Relaxed structures: BiSbSTe2

Sheets with different numbers of (100) layers were taken from layered BiSbSTe2, stacked as in the bulk. Indices refer to the conventional cell of the ordered crystal (C2/m). On the hexagonal axes of the simpler crystal in which Sb and Bi aren't told apart, (100) is of the type {0001}. Each sheet stands free in vacuum, and its atoms and in-plane lattice relaxed.

BiSbSTe2 (C2/m), relaxed in PBE+D3(BJ) (Quantum ESPRESSO):
{"group": "C2/m", "cell": {"a": 19.508, "b": 4.192, "c": 7.277, "beta": 97.05}, "sites": [["Bi", "4i", 0.0864, 0, 0.6964], ["S", "2a", 0, 0, 0], ["S", "2d", 0, 0.5, 0.5], ["Sb", "4i", 0.0869, 0.5, 0.1934], ["Te", "4i", 0.1778, 0, 0.3847], ["Te", "4i", 0.1788, 0.5, 0.8999]]}
